Crystal record: Ga6TeSe2S3 (Cm)

Ga6TeSe2S3 was modelled from In2SeS (R3m; itself made from InSe by substitution) by replacing 33.3% of the Se by Te in an ordered pattern, then replacing In by Ga.

PBE+D3(BJ): plane-wave DFT (our DFT code), gave the structure
HSE06@PBE: hybrid DFT (GPAW), at the PBE+D3(BJ) geometry
SevenNet-l3i5+D3(BJ): machine-learned potential, relaxed for itself
RPBE+D3: plane-wave DFT (VASP), at the PBE+D3(BJ) geometry

Computing times, on virtual CPUs of a shared Intel Xeon (Granite Rapids) server
Method | k-points | One run
PBE+D3(BJ) (our DFT code) | 5×5×3 | 3.5 min on 1 CPU
RPBE+D3 (VASP) | 5×5×3 | not given
HSE06@PBE (GPAW) | 3×3×2 | not given
SevenNet-l3i5+D3(BJ) | n/a | under 1 s on 1 CPU
One run is the wall time to compute the 12-atom cell from scratch, at fixed geometry with those k-points, plus any analysis of its bands, orbitals and charges, which differs between methods.

Spin-orbit coupling is left out of the properties listed below, though the crystal holds Te. The formation energy's elemental references include the S8 molecule.

data_Ga6TeSe2S3
_symmetry_space_group_name_H-M 'Cm'
_symmetry_Int_Tables_number 8
_cell_length_a 6.473
_cell_length_b 11.21
_cell_length_c 8.207
_cell_angle_alpha 90
_cell_angle_beta 105.1
_cell_angle_gamma 90
loop_
_atom_site_label
_atom_site_fract_x
_atom_site_fract_y
_atom_site_fract_z
S1 0.6272 0 0.881
S2 0.1263 0.167 0.875
Te1 0.829 0 0.4902
Se1 0.3214 0.1666 0.467
Ga1 0.1145 0 0.3149
Ga2 0.0995 0.3283 0.3149
Ga3 0.0051 0 0.0064
Ga4 0.0014 0.3321 0.0066

Band gap (eV): PBE+D3(BJ) gives 0.97, HSE06@PBE gives 1.68, RPBE+D3 gives 1.09
Formation energy (eV/atom): PBE+D3(BJ) gives −0.578, SevenNet-l3i5+D3(BJ) gives −0.575
Volume per atom (Å³): PBE+D3(BJ) gives 23.96, SevenNet-l3i5+D3(BJ) gives 24.18
Harmonic-mean electron mass (m_e): PBE+D3(BJ) gives 0.158
Harmonic-mean hole mass (m_e): PBE+D3(BJ) gives 0.31

In PBE+D3(BJ) the gap is direct.